Relaxed structures: Y4Sc3InN8

In Y4Sc3InN8, one Y atom in 8 (site 2 of 4) was replaced by Ca, Sr or La. All runs used one cell of 32 atoms, in which the atoms and the lattice relaxed.

Y4Sc3InN8 (Imm2), relaxed in r2SCAN:
{"group": "Imm2", "cell": {"a": 4.745, "b": 4.75, "c": 18.848}, "sites": [["In", "2b", 0, 0.5, 0.5019], ["N", "2a", 0, 0, 0.0062], ["N", "2a", 0, 0, 0.2516], ["N", "2a", 0, 0, 0.4989], ["N", "2a", 0, 0, 0.7431], ["N", "2b", 0, 0.5, 0.1245], ["N", "2b", 0, 0.5, 0.376], ["N", "2b", 0, 0.5, 0.6233], ["N", "2b", 0, 0.5, 0.8755], ["Sc", "2a", 0, 0, 0.1226], ["Sc", "2a", 0, 0, 0.3764], ["Sc", "2a", 0, 0, 0.6241], ["Y", "2a", 0, 0, 0.8778], ["Y", "2b", 0, 0.5, 0.002], ["Y", "2b", 0, 0.5, 0.2487], ["Y", "2b", 0, 0.5, 0.7475]]}

Y4Sc3InN8 (Imm2), relaxed in PBEsol:
{"group": "Imm2", "cell": {"a": 4.71, "b": 4.718, "c": 18.732}, "sites": [["In", "2a", 0, 0, 0.5019], ["N", "2a", 0, 0, 0.1245], ["N", "2a", 0, 0, 0.375], ["N", "2a", 0, 0, 0.6239], ["N", "2a", 0, 0, 0.8756], ["N", "2b", 0, 0.5, 0.0061], ["N", "2b", 0, 0.5, 0.251], ["N", "2b", 0, 0.5, 0.4985], ["N", "2b", 0, 0.5, 0.743], ["Sc", "2b", 0, 0.5, 0.1232], ["Sc", "2b", 0, 0.5, 0.3764], ["Sc", "2b", 0, 0.5, 0.6244], ["Y", "2a", 0, 0, 0.0021], ["Y", "2a", 0, 0, 0.2489], ["Y", "2a", 0, 0, 0.7476], ["Y", "2b", 0, 0.5, 0.878]]}

Y4Sc3InN8 (Imm2), relaxed in r2SCAN+D3(BJ)-ATM:
{"group": "Imm2", "cell": {"a": 4.733, "b": 4.739, "c": 18.804}, "sites": [["In", "2b", 0, 0.5, 0.5018], ["N", "2a", 0, 0, 0.0062], ["N", "2a", 0, 0, 0.2516], ["N", "2a", 0, 0, 0.499], ["N", "2a", 0, 0, 0.7431], ["N", "2b", 0, 0.5, 0.1245], ["N", "2b", 0, 0.5, 0.376], ["N", "2b", 0, 0.5, 0.6233], ["N", "2b", 0, 0.5, 0.8755], ["Sc", "2a", 0, 0, 0.1226], ["Sc", "2a", 0, 0, 0.3764], ["Sc", "2a", 0, 0, 0.6241], ["Y", "2a", 0, 0, 0.8778], ["Y", "2b", 0, 0.5, 0.0019], ["Y", "2b", 0, 0.5, 0.2487], ["Y", "2b", 0, 0.5, 0.7475]]}

Y4Sc3InN8 (Imm2), relaxed in HSE06:
{"group": "Imm2", "cell": {"a": 4.731, "b": 4.737, "c": 18.791}, "sites": [["In", "2b", 0, 0.5, 0.5018], ["N", "2a", 0, 0, 0.0061], ["N", "2a", 0, 0, 0.2512], ["N", "2a", 0, 0, 0.499], ["N", "2a", 0, 0, 0.7432], ["N", "2b", 0, 0.5, 0.1245], ["N", "2b", 0, 0.5, 0.3762], ["N", "2b", 0, 0.5, 0.6232], ["N", "2b", 0, 0.5, 0.8755], ["Sc", "2a", 0, 0, 0.1226], ["Sc", "2a", 0, 0, 0.3767], ["Sc", "2a", 0, 0, 0.624], ["Y", "2a", 0, 0, 0.8778], ["Y", "2b", 0, 0.5, 0.002], ["Y", "2b", 0, 0.5, 0.2487], ["Y", "2b", 0, 0.5, 0.7475]]}

Ca substituting for Y (site 2 of 4) in Y4Sc3InN8 (Imm2), 1 in 8, relaxed in r2SCAN:
32
Lattice="-4.7324 4.7492 0 -4.7328 -4.7496 0 2.3664 2.3748 9.4421" pbc="T T T"
N -7.097 -0.005 0.02
N -2.369 0.005 0.02
Y -4.734 -2.388 2.331
N -2.366 -2.375 2.346
N -4.733 0 2.337
N 0 0 2.297
Y -4.731 2.387 2.331
Sc -7.106 -0.003 2.358
Sc -2.359 0.003 2.358
N -2.366 2.375 2.353
Y -2.366 -2.375 4.744
N -7.064 -0.001 4.684
N -2.401 0 4.684
Y -2.366 2.375 4.746
Y -4.733 0 4.776
Ca 0 0 4.766
N -4.732 2.337 4.859
N 0 2.412 4.859
N -2.366 -2.375 7.079
N -4.733 0 7.124
Sc -2.344 0.002 7.109
Sc -4.732 2.383 7.071
N -2.366 2.375 7.085
Sc -0.001 2.366 7.071
Sc -2.388 4.748 7.109
N 0 0 7.154
N -2.371 0.002 9.329
N -2.361 4.747 9.329
Y -2.366 -2.375 9.403
In -4.733 0 9.401
In 0 0 9.412
Y -2.366 2.375 9.413

Ca substituting for Y (site 2 of 4) in Y4Sc3InN8 (Imm2), 1 in 8, relaxed in PBEsol:
32
Lattice="-4.6968 4.7171 0 -4.6972 -4.7175 0 2.3486 2.3588 9.3844" pbc="T T T"
N -7.043 -0.005 0.018
N -2.351 0.004 0.018
Y -4.698 -2.371 2.316
N -2.349 -2.359 2.35
N -4.697 0 2.32
N 0 0 2.28
Y -4.696 2.371 2.316
Sc -7.051 -0.003 2.351
Sc -2.343 0.002 2.351
N -2.348 2.359 2.355
Y -2.349 -2.359 4.714
N -7.012 0 4.652
Y -4.697 0 4.746
N -2.382 0 4.652
Ca 0 0 4.735
Y -2.348 2.359 4.716
N -4.697 2.322 4.828
N 0 2.395 4.828
N -2.349 -2.359 7.037
Sc -4.696 2.367 7.028
N -2.348 2.359 7.043
Sc -0.001 2.35 7.028
N -4.697 0 7.069
Sc -2.327 0.002 7.062
N 0 0 7.097
Sc -2.37 4.716 7.062
Y -2.349 -2.359 9.346
In -4.697 0 9.345
N -2.353 0.002 9.273
N -2.344 4.715 9.273
In 0 0 9.354
Y -2.348 2.359 9.356

Ca substituting for Y (site 2 of 4) in Y4Sc3InN8 (Imm2), 1 in 8, relaxed in r2SCAN+D3(BJ)-ATM:
32
Lattice="-4.7204 4.737 0 -4.7207 -4.7374 0 2.3604 2.3687 9.4192" pbc="T T T"
N -7.079 -0.005 0.019
N -2.362 0.005 0.019
Y -4.722 -2.382 2.327
N -2.36 -2.369 2.34
N -4.721 0 2.333
N 0 0 2.292
Y -4.719 2.381 2.327
N -2.36 2.369 2.346
Sc -7.088 -0.003 2.353
Sc -2.353 0.003 2.353
Y -2.36 -2.369 4.732
N -7.047 0 4.674
N -2.394 0 4.674
Y -2.36 2.369 4.734
Y -4.721 0 4.764
Ca 0 0 4.754
N -4.72 2.332 4.846
N 0 2.405 4.846
N -2.36 -2.369 7.061
N -4.721 0 7.106
Sc -2.339 0.002 7.09
N 0 0 7.136
Sc -4.72 2.378 7.055
N -2.36 2.369 7.067
Sc -0.001 2.359 7.055
Sc -2.381 4.735 7.09
N -2.365 0.002 9.308
N -2.355 4.735 9.308
Y -2.36 -2.369 9.38
In -4.721 0 9.379
In 0 0 9.39
Y -2.36 2.369 9.391

Sr substituting for Y (site 2 of 4) in Y4Sc3InN8 (Imm2), 1 in 8, spin-polarized, relaxed in r2SCAN:
32
Lattice="-4.7737 4.7747 -0.0001 -4.7738 -4.7748 -0.0002 2.3873 2.3875 9.47" pbc="T T T"
N -7.171 -0.013 0.049
N -2.41 0.017 0.039
Y -4.777 -2.389 2.318
Sc -7.073 0.006 2.328
N -4.879 0.005 2.337
Sc -2.339 0.023 2.286
N -0.165 0.004 2.258
Y -4.771 2.406 2.317
N -2.409 -2.404 2.354
N -2.409 2.39 2.374
N -7.083 0.006 4.724
Y -2.388 -2.377 4.771
Y -4.774 0.008 4.794
N -2.474 0.005 4.787
Sr 0.005 0.009 4.781
Y -2.387 2.392 4.773
N -4.784 2.311 4.904
N -0.009 2.48 4.901
N -2.455 -2.416 7.112
Sc -2.367 0.023 7.148
Sc -4.746 2.381 7.113
N -2.448 2.381 7.121
Sc 0.023 2.422 7.116
N -4.821 -0.005 7.171
N -0.052 -0.014 7.249
Sc -2.376 4.792 7.164
Y -2.385 -2.377 9.422
In -4.778 0.011 9.447
N -2.415 0.009 9.377
Y -2.39 2.393 9.431
N -2.39 4.777 9.375
In -0.006 0.002 9.462

Sr substituting for Y (site 2 of 4) in Y4Sc3InN8 (Imm2), 1 in 8, spin-polarized, relaxed in PBEsol:
32
Lattice="-4.7357 4.7415 0.0007 -4.7354 -4.7412 0.0007 2.3663 2.3706 9.4151" pbc="T T T"
N -2.391 0.013 0.041
N -7.113 -0.012 0.051
N -0.166 0.003 2.242
Y -4.737 -2.371 2.302
Sc -7.02 0.011 2.328
N -4.836 0.005 2.323
Sc -2.327 0.024 2.282
Y -4.733 2.391 2.3
N -2.389 -2.392 2.364
N -2.39 2.368 2.38
Y -2.367 -2.358 4.741
N -7.026 0.005 4.691
Sr 0.008 0.011 4.749
Y -2.367 2.377 4.743
Y -4.734 0.01 4.767
N -2.451 0.005 4.767
N -4.747 2.299 4.879
N -0.011 2.463 4.875
N -2.438 -2.407 7.072
N -4.79 -0.011 7.118
Sc -2.343 0.027 7.097
Sc -4.711 2.372 7.07
N -2.429 2.36 7.082
Sc 0.02 2.406 7.072
Sc -2.354 4.762 7.116
N -0.06 -0.021 7.191
N -2.399 0.009 9.328
N -2.375 4.743 9.323
Y -2.367 -2.359 9.366
In -4.74 0.011 9.394
In -0.008 0.003 9.405
Y -2.374 2.377 9.377

Sr substituting for Y (site 2 of 4) in Y4Sc3InN8 (Imm2), 1 in 8, spin-polarized, relaxed in r2SCAN+D3(BJ)-ATM:
32
Lattice="-4.7584 4.7627 -0.0005 -4.7584 -4.7628 -0.0006 2.3803 2.3814 9.4494" pbc="T T T"
N -7.148 -0.012 0.047
N -2.402 0.017 0.04
Y -4.762 -2.384 2.313
N -2.4 -2.394 2.35
Sc -7.058 0.003 2.322
N -4.858 0.005 2.333
Sc -2.335 0.019 2.286
N -0.155 0.004 2.254
Y -4.756 2.398 2.312
N -2.4 2.387 2.369
N -7.062 0.005 4.714
Y -2.382 -2.372 4.759
Y -4.76 0.007 4.782
N -2.466 0.005 4.769
Sr 0.003 0.008 4.77
Y -2.381 2.386 4.761
N -4.769 2.305 4.892
N -0.009 2.472 4.891
N -2.436 -2.4 7.095
Sc -2.365 0.018 7.132
Sc -4.738 2.373 7.098
N -2.431 2.381 7.105
Sc 0.017 2.412 7.101
Sc -2.376 4.775 7.147
N -4.796 -0.002 7.154
N -0.041 -0.008 7.231
Y -2.378 -2.373 9.401
In -4.763 0.009 9.427
N -2.405 0.009 9.356
In -0.006 0.003 9.442
Y -2.383 2.386 9.411
N -2.381 4.765 9.354

La substituting for Y (site 2 of 4) in Y4Sc3InN8 (Imm2), 1 in 8, relaxed in r2SCAN:
32
Lattice="-4.7869 4.7817 -0.0021 -4.7879 -4.7826 -0.0035 2.3995 2.3927 9.5151" pbc="T T T"
N -2.41 -0.005 0.035
N -7.182 -0.024 0.057
Sc -7.076 0.037 2.237
Sc -2.343 0.049 2.214
Y -4.779 -2.375 2.258
N -4.886 -0.004 2.338
N -0.165 -0.01 2.267
Y -4.781 2.396 2.258
N -7.2 2.316 2.366
N -2.411 2.346 2.38
Y -2.382 -2.379 4.789
Y -4.776 0.009 4.791
Y -2.381 2.399 4.791
La -4.768 4.797 4.762
N -2.446 -0.004 4.9
N -4.789 2.341 4.942
N -0.002 2.462 4.942
N -2.325 4.778 4.884
N -2.473 -2.457 7.139
Sc -2.39 0.041 7.142
N -2.46 2.338 7.145
Sc -4.733 2.394 7.129
Sc 0.052 2.453 7.137
Sc -2.342 4.823 7.145
N -4.817 -0.034 7.199
N -4.833 4.719 7.233
N -2.405 0.001 9.43
Y -7.164 2.398 9.424
Y -2.377 2.398 9.424
N -2.387 4.777 9.425
In -4.777 0.012 9.463
In -4.779 4.783 9.455

La substituting for Y (site 2 of 4) in Y4Sc3InN8 (Imm2), 1 in 8, relaxed in r2SCAN+D3(BJ)-ATM:
32
Lattice="-4.7746 4.7682 -0.0019 -4.7748 -4.7684 -0.0029 2.3921 2.3852 9.4956" pbc="T T T"
N -2.402 -0.004 0.036
N -7.163 -0.022 0.057
Sc -7.062 0.032 2.234
Sc -2.339 0.043 2.213
Y -4.767 -2.369 2.256
N -4.872 -0.004 2.335
N -0.16 -0.009 2.261
Y -4.769 2.387 2.255
N -7.181 2.316 2.362
N -2.405 2.345 2.374
La -4.756 4.781 4.75
Y -2.377 -2.373 4.778
Y -4.764 0.008 4.781
Y -2.376 2.39 4.78
N -2.44 -0.003 4.889
N -4.777 2.333 4.933
N -0.002 2.454 4.932
N -2.32 4.764 4.876
N -2.462 -2.44 7.126
Sc -2.386 0.034 7.127
N -2.451 2.339 7.132
Sc -4.725 2.384 7.116
Sc 0.048 2.441 7.123
Sc -2.341 4.802 7.128
N -4.803 -0.029 7.185
N -4.818 4.714 7.219
In -4.766 0.009 9.445
N -2.4 0.002 9.41
Y -7.146 2.39 9.406
Y -2.372 2.389 9.407
In -4.768 4.769 9.438
N -2.381 4.763 9.406
